Computed properties of Ba2Cu2Te2Se (C2/m)

This crystal was modelled from Ba2Ag2S2Se (C2/m) by replacing S by Te, then replacing Ag by Cu.

We optimised the atoms and lattice with plane-wave HSE06 in VASP, keeping the symmetry. We then ran LMBJ (VASP) on the result. For comparison we relaxed it with r2SCAN (VASP) and the machine-learned potential PET-OMat-S.

Computing times, on virtual CPUs of a shared AMD EPYC server
Method | k-points | One run
HSE06 (VASP) | 4×4×2 | 10 min on 16 CPUs
r2SCAN (VASP) | 6×6×4 | 6 min on 16 CPUs
LMBJ (VASP) | 6×6×4 | 56 min on 2 CPUs
sX-LDA (VASP) | 3×3×2 | 5.4 min on 12 CPUs
PET-OMat-S | n/a | under 1 s on 1 CPU
One run is the wall time to compute the 7-atom cell from scratch, at fixed geometry with those k-points, plus any analysis of its bands, orbitals and charges, which differs between methods. Semilocal runs correct the energies, forces and stresses of HSE06 (VASP) for a coarse k-mesh, and a single run's time leaves them out.

Spin-orbit coupling is left out of the properties listed below, though the crystal holds Te. LMBJ is a local form of the modified Becke-Johnson model potential for band gaps. The HSE06 k-mesh is coarse, which can put its gap about 0.05 eV off.

data_Ba2Cu2Te2Se
_symmetry_space_group_name_H-M 'C2/m'
_symmetry_Int_Tables_number 12
_cell_length_a 14.717
_cell_length_b 4.589
_cell_length_c 7.076
_cell_angle_alpha 90
_cell_angle_beta 102.4
_cell_angle_gamma 90
loop_
_atom_site_label
_atom_site_fract_x
_atom_site_fract_y
_atom_site_fract_z
Te1 0.3273 0 0.2886
Se1 0 0 0
Cu1 0.1108 0 0.79
Ba1 0.6417 0 0.2071

Property | Method and value
Band gap (eV) | HSE06 gives 1.65, r2SCAN gives 0.93, LMBJ gives 1.34
Formation energy (eV/atom) | HSE06 gives −1.276, r2SCAN gives −1.228, PET-OMat-S gives −1.034
Volume per atom (Å³) | HSE06 gives 33.34, r2SCAN gives 33.02, PET-OMat-S gives 33.71
Bulk modulus (GPa) | PET-OMat-S gives 32

In HSE06 the gap is indirect; the valence edge is mainly Te p and Cu d.

At 0 K, PET-OMat-S finds it unstable, with imaginary vibration in a supercell of 56 atoms (down to 27i cm⁻¹).